Relaxed structures: Ta2Si

In Ta2Si, one Ta atom in 16 was replaced by Ge, Rh or Er. All runs used one cell of 24 atoms, in which the atoms and the lattice relaxed.

Ta2Si (I4/mcm), relaxed in PBEsol:
{"group": "I4/mcm", "cell": {"a": 6.136, "c": 5.041}, "sites": [["Si", "4a", 0, 0, 0.25], ["Ta", "8h", 0.1631, 0.3369, 0]]}

Ge substituting for Ta in Ta2Si (I4/mcm), 1 in 16, relaxed in PBEsol:
{"group": "Imm2", "cell": {"a": 8.783, "b": 9.994, "c": 8.629}, "sites": [["Ge", "2b", 0, 0.5, 0.3583], ["Si", "8e", 0.2436, 0.1258, 0.7488], ["Si", "8e", 0.2496, 0.125, 0.2477], ["Ta", "2a", 0, 0, 0.333], ["Ta", "2a", 0, 0, 0.6592], ["Ta", "2b", 0, 0.5, 0.6617], ["Ta", "4c", 0.1569, 0, 0.0018], ["Ta", "4c", 0.1648, 0.5, 0.9993], ["Ta", "4d", 0, 0.2532, 0.8379], ["Ta", "4d", 0, 0.259, 0.1695], ["Ta", "8e", 0.1607, 0.2519, 0.4962]]}

Ge substituting for Ta in Ta2Si (I4/mcm), 1 in 16, relaxed in r2SCAN:
{"group": "Imm2", "cell": {"a": 8.828, "b": 10.011, "c": 8.668}, "sites": [["Ge", "2b", 0, 0.5, 0.3584], ["Si", "8e", 0.2432, 0.126, 0.7487], ["Si", "8e", 0.2496, 0.125, 0.2478], ["Ta", "2a", 0, 0, 0.3322], ["Ta", "2a", 0, 0, 0.6595], ["Ta", "2b", 0, 0.5, 0.6621], ["Ta", "4c", 0.1574, 0, 0.0019], ["Ta", "4c", 0.1654, 0.5, 0.9996], ["Ta", "4d", 0, 0.2533, 0.8374], ["Ta", "4d", 0, 0.2595, 0.1701], ["Ta", "8e", 0.161, 0.2525, 0.496]]}

Rh substituting for Ta in Ta2Si (I4/mcm), 1 in 16, relaxed in PBEsol:
{"group": "Imm2", "cell": {"a": 8.65, "b": 10.047, "c": 8.646}, "sites": [["Rh", "2b", 0, 0.5, 0.3246], ["Si", "8e", 0.2449, 0.3757, 0.2533], ["Si", "8e", 0.249, 0.3748, 0.7499], ["Ta", "2a", 0, 0, 0.3387], ["Ta", "2a", 0, 0, 0.668], ["Ta", "2b", 0, 0.5, 0.6478], ["Ta", "4c", 0.1606, 0, 0.0026], ["Ta", "4c", 0.1623, 0.5, 0.9968], ["Ta", "4d", 0, 0.2462, 0.1629], ["Ta", "4d", 0, 0.2521, 0.8361], ["Ta", "8e", 0.1623, 0.2481, 0.503]]}

Rh substituting for Ta in Ta2Si (I4/mcm), 1 in 16, relaxed in r2SCAN:
{"group": "Imm2", "cell": {"a": 8.695, "b": 10.069, "c": 8.688}, "sites": [["Rh", "2b", 0, 0.5, 0.323], ["Si", "8e", 0.2447, 0.3755, 0.2534], ["Si", "8e", 0.2491, 0.3747, 0.7498], ["Ta", "2a", 0, 0, 0.3384], ["Ta", "2a", 0, 0, 0.6688], ["Ta", "2b", 0, 0.5, 0.6484], ["Ta", "4c", 0.161, 0, 0.0027], ["Ta", "4c", 0.1627, 0.5, 0.9965], ["Ta", "4d", 0, 0.2458, 0.1631], ["Ta", "4d", 0, 0.2523, 0.8355], ["Ta", "8e", 0.1629, 0.2479, 0.5032]]}

Er substituting for Ta in Ta2Si (I4/mcm), 1 in 16, spin-polarized, relaxed in PBEsol:
{"group": "Imm2", "cell": {"a": 8.76, "b": 10.128, "c": 8.682}, "sites": [["Er", "2b", 0, 0.5, 0.351], ["Si", "8e", 0.2468, 0.1262, 0.7499], ["Si", "8e", 0.2495, 0.1253, 0.2482], ["Ta", "2a", 0, 0, 0.3351], ["Ta", "2a", 0, 0, 0.6611], ["Ta", "2b", 0, 0.5, 0.6695], ["Ta", "4c", 0.1576, 0, 0.9998], ["Ta", "4c", 0.1635, 0.5, 0.9997], ["Ta", "4d", 0, 0.2509, 0.1615], ["Ta", "4d", 0, 0.2511, 0.8368], ["Ta", "8e", 0.1625, 0.2484, 0.4988]]}

Er substituting for Ta in Ta2Si (I4/mcm), 1 in 16, spin-polarized, relaxed in r2SCAN:
{"group": "Imm2", "cell": {"a": 8.806, "b": 10.158, "c": 8.734}, "sites": [["Er", "2b", 0, 0.5, 0.3484], ["Si", "8e", 0.2464, 0.1268, 0.7495], ["Si", "8e", 0.2497, 0.1252, 0.2487], ["Ta", "2a", 0, 0, 0.3349], ["Ta", "2a", 0, 0, 0.6618], ["Ta", "2b", 0, 0.5, 0.6712], ["Ta", "4c", 0.159, 0, 0.0001], ["Ta", "4c", 0.164, 0.5, 0.9999], ["Ta", "4d", 0, 0.2497, 0.1616], ["Ta", "4d", 0, 0.251, 0.8363], ["Ta", "8e", 0.163, 0.2489, 0.4988]]}
